Relaxed structures: Pd5Ag4

Films of Pd5Ag4 with (100) faces were cut to different thicknesses. Each has the bulk's composition, and bare surfaces. Indices refer to the conventional cell of the ordered crystal (I4/mmm). On the cubic axes of the simpler crystal in which Pd and Ag aren't told apart, (100) is of the type {110}. The in-plane lattice was held at the bulk's, and all atoms relaxed.

The (100) surface of Pd5Ag4 (I4/mmm), 4.2 Å film, relaxed in r2SCAN:
9
Lattice="3.9539 0 0 0 8.4959 0 0 0 15.8577" pbc="T T F"
Ag 0 0 6.502
Pd 0 2.858 6.608
Pd 0 5.637 6.608
Ag 1.977 1.443 7.929
Pd 1.977 4.248 7.929
Ag 1.977 7.053 7.929
Pd 0 2.858 9.249
Pd 0 5.637 9.249
Ag 0 0 9.355

The (100) surface of Pd5Ag4 (I4/mmm), 4.2 Å film, relaxed in PBEsol:
9
Lattice="3.9153 0 0 0 8.4105 0 0 0 15.8577" pbc="T T F"
Ag 0 0 6.517
Pd 0 2.838 6.619
Pd 0 5.573 6.619
Ag 1.958 1.422 7.929
Pd 1.958 4.205 7.929
Ag 1.958 6.988 7.929
Pd 0 2.838 9.239
Pd 0 5.573 9.239
Ag 0 0 9.341

The (100) surface of Pd5Ag4 (I4/mmm), 8.4 Å film, relaxed in r2SCAN:
18
Lattice="3.9539 0 0 0 8.4959 0 0 0 20.063" pbc="T T F"
Ag 0 0 6.441
Pd 0 2.884 6.612
Pd 0 5.612 6.612
Ag 1.977 1.444 7.847
Ag 1.977 7.052 7.847
Pd 1.977 4.248 7.946
Ag 0 0 9.308
Pd 0 2.832 9.337
Pd 0 5.664 9.337
Pd 1.977 1.416 10.726
Pd 1.977 7.08 10.726
Ag 1.977 4.248 10.755
Pd 0 0 12.117
Ag 0 2.804 12.216
Ag 0 5.692 12.216
Pd 1.977 1.364 13.451
Pd 1.977 7.132 13.451
Ag 1.977 4.248 13.622

The (100) surface of Pd5Ag4 (I4/mmm), 8.4 Å film, relaxed in PBEsol:
18
Lattice="3.9153 0 0 0 8.4105 0 0 0 20.063" pbc="T T F"
Ag 0 0 6.479
Pd 0 2.859 6.647
Pd 0 5.551 6.647
Ag 1.958 1.426 7.871
Ag 1.958 6.984 7.871
Pd 1.958 4.205 7.964
Ag 0 0 9.312
Pd 0 2.805 9.343
Pd 0 5.605 9.343
Pd 1.958 1.4 10.72
Pd 1.958 7.01 10.72
Ag 1.958 4.205 10.751
Pd 0 0 12.099
Ag 0 2.779 12.192
Ag 0 5.631 12.192
Pd 1.958 1.346 13.417
Pd 1.958 7.065 13.417
Ag 1.958 4.205 13.584

The (100) surface of Pd5Ag4 (I4/mmm), 12.6 Å film, relaxed in r2SCAN:
27
Lattice="3.9539 0 0 0 8.4959 0 0 0 24.2684" pbc="T T F"
Ag 0 0 6.438
Pd 0 2.879 6.577
Pd 0 5.617 6.577
Ag 1.977 1.446 7.83
Ag 1.977 7.049 7.83
Pd 1.977 4.248 7.9
Ag 0 0 9.309
Pd 0 2.826 9.306
Pd 0 5.67 9.306
Pd 1.977 1.401 10.721
Ag 1.977 4.248 10.695
Pd 1.977 7.095 10.721
Pd 0 0 12.134
Ag 0 2.796 12.134
Ag 0 5.7 12.134
Pd 1.977 1.401 13.548
Pd 1.977 7.095 13.548
Ag 1.977 4.248 13.573
Ag 0 0 14.96
Pd 0 2.826 14.963
Pd 0 5.67 14.963
Ag 1.977 1.446 16.439
Pd 1.977 4.248 16.368
Ag 1.977 7.049 16.439
Pd 0 2.879 17.691
Pd 0 5.617 17.691
Ag 0 0 17.831

The (100) surface of Pd5Ag4 (I4/mmm), 12.6 Å film, relaxed in PBEsol:
27
Lattice="3.9153 0 0 0 8.4105 0 0 0 24.2684" pbc="T T F"
Ag 0 0 6.496
Pd 0 2.854 6.634
Pd 0 5.556 6.634
Ag 1.958 1.427 7.876
Pd 1.958 4.205 7.941
Ag 1.958 6.983 7.876
Ag 0 0 9.335
Pd 0 2.8 9.334
Pd 0 5.611 9.334
Pd 1.958 1.386 10.735
Ag 1.958 4.205 10.713
Pd 1.958 7.025 10.735
Pd 0 0 12.134
Ag 0 2.772 12.134
Ag 0 5.638 12.134
Pd 1.958 1.386 13.533
Pd 1.958 7.025 13.533
Ag 1.958 4.205 13.555
Ag 0 0 14.933
Pd 0 2.8 14.934
Pd 0 5.611 14.934
Pd 1.958 4.205 16.327
Ag 1.958 1.427 16.393
Ag 1.958 6.983 16.393
Pd 0 2.854 17.635
Pd 0 5.556 17.635
Ag 0 0 17.772

The (100) surface of Pd5Ag4 (I4/mmm), 16.8 Å film, relaxed in r2SCAN:
36
Lattice="3.9539 0 0 0 8.4959 0 0 0 28.4738" pbc="T T F"
Ag 0 0 6.416
Pd 0 2.883 6.567
Pd 0 5.613 6.567
Ag 1.977 1.444 7.806
Ag 1.977 7.052 7.806
Pd 1.977 4.248 7.891
Ag 0 0 9.284
Pd 0 2.829 9.292
Pd 0 5.667 9.292
Pd 1.977 1.401 10.692
Ag 1.977 4.248 10.686
Pd 1.977 7.094 10.692
Pd 0 0 12.097
Ag 0 2.799 12.119
Ag 0 5.697 12.119
Pd 1.977 1.406 13.516
Pd 1.977 7.09 13.516
Ag 1.977 4.248 13.572
Ag 0 0 14.902
Pd 0 2.842 14.958
Pd 0 5.654 14.958
Ag 1.977 1.449 16.354
Pd 1.977 4.248 16.377
Ag 1.977 7.047 16.354
Ag 0 0 17.788
Pd 0 2.846 17.782
Pd 0 5.649 17.782
Pd 1.977 1.419 19.182
Ag 1.977 4.248 19.19
Pd 1.977 7.077 19.182
Pd 0 0 20.583
Ag 0 2.804 20.668
Ag 0 5.692 20.668
Pd 1.977 1.365 21.907
Pd 1.977 7.131 21.907
Ag 1.977 4.248 22.058

The (100) surface of Pd5Ag4 (I4/mmm), 16.8 Å film, relaxed in PBEsol:
36
Lattice="3.9153 0 0 0 8.4105 0 0 0 28.4738" pbc="T T F"
Ag 0 0 6.5
Pd 0 2.856 6.645
Pd 0 5.554 6.645
Ag 1.958 1.426 7.875
Ag 1.958 6.985 7.875
Pd 1.958 4.205 7.953
Ag 0 0 9.333
Pd 0 2.801 9.343
Pd 0 5.609 9.343
Pd 1.958 1.388 10.73
Ag 1.958 4.205 10.727
Pd 1.958 7.022 10.73
Pd 0 0 12.12
Ag 0 2.775 12.142
Ag 0 5.636 12.142
Pd 1.958 1.392 13.523
Pd 1.958 7.019 13.523
Ag 1.958 4.205 13.576
Ag 0 0 14.898
Pd 0 2.813 14.95
Pd 0 5.597 14.95
Ag 1.958 1.431 16.332
Ag 1.958 6.98 16.332
Pd 1.958 4.205 16.354
Ag 0 0 17.747
Pd 0 2.817 17.744
Pd 0 5.593 17.744
Pd 1.958 1.404 19.131
Ag 1.958 4.205 19.141
Pd 1.958 7.007 19.131
Pd 0 0 20.52
Ag 0 2.78 20.598
Ag 0 5.631 20.598
Pd 1.958 1.349 21.829
Pd 1.958 7.062 21.829
Ag 1.958 4.205 21.974
